Crystal record: SbVO4 (I41md)

The starting structure is Materials Project mp-29146.

Method
VASP relaxed the atoms and the lattice in PBE+U, with PBE PAW potentials (O, V_pv, Sb), a 520 eV cutoff, Gaussian smearing of 0.05 eV, U = 3.25 eV on V d and 5×5×5 k-points along the computed cell's own vectors. r2SCAN was run once at that geometry, with no U, from the same starting spins. The spins are collinear and spin–orbit coupling is left out, so no moment has an orbital part. An atom's moment is the part within a sphere round it, so the atoms' moments needn't add up to the cell's. In a test, such moments on V to Ni lay typically 0.2 to 0.4 μB from measured ordered moments. In a test, a search of spin orders like the one below ended with antiparallel spins for three in four known antiferromagnets, and with parallel ones for seven in eight ferromagnets.

Computing times, on virtual CPUs of a shared Intel Xeon server
Method | k-points | Work | Runs | Total CPU time
PBE+U (VASP) | 5×5×5 | 1 cell of 12 atoms, relaxed | 5 | 68 min
r2SCAN (VASP) | 5×5×5 | 1 cell of 12 atoms, fixed geometry | 1 | 8 min
A total includes any relaxation, mostly from another method's geometry, and further runs for band edges, spin states, other properties or references, whose cells and meshes can differ.

The PBE+U formation energy is against the pure elements, each relaxed by the same method but with no U on V. It includes the fitted corrections of Wang et al. (2021) that the Materials Project uses: −0.687 eV for each O and −1.700 eV for each V. In a test on known compounds, such values lay typically 0.05 eV per atom from measured enthalpies, and over 0.18 in one case of ten. It doesn't show whether the crystal is stable against other compounds.

Results
Net spin moment of the 12-atom cell: PBE+U gives 4.00 μB, r2SCAN gives 3.98 μB
Formation energy: PBE+U gives −2.233 eV/atom
Volume: PBE+U gives 11.54 Å³ per atom

In PBE+U the state given has parallel spins, and a gap at the computed k-points. Its spins started with sizes of 3 μB on V. The crystal was first relaxed from a start with parallel spins, and two other patterns of signs were then tried at that geometry. The first state is the one given. The nearest other had antiparallel spins that cancel, and lay within 1 meV per atom of V of it, above or below. So small a difference leaves the true order open. The relaxation kept the symmetry of the atoms and their starting spins. Any distortions of under 0.02 Å were then averaged out. The crystal started in the space group Cm and ended in I41md.

Structure
The crystal is tetragonal, I41md (No. 109), with a = 6.624 Å, c = 6.311 Å. These and the sites are of the conventional cell, and the computed one has 12 atoms.

Element | Site | Position | Spin moment in PBE+U (μB) | Spin moment in r2SCAN (μB)
O | 8b | 0.1973, 0, 0.7446 | −0.03 | −0.04
O | 8b | 0.1914, 0, 0.2558 | 0.01 | 0.01
V | 4a | 0, 0, 0.9925 | 1.89 | 1.84
Sb | 4a | 0, 0, 0.5069 | 0.03 | 0.04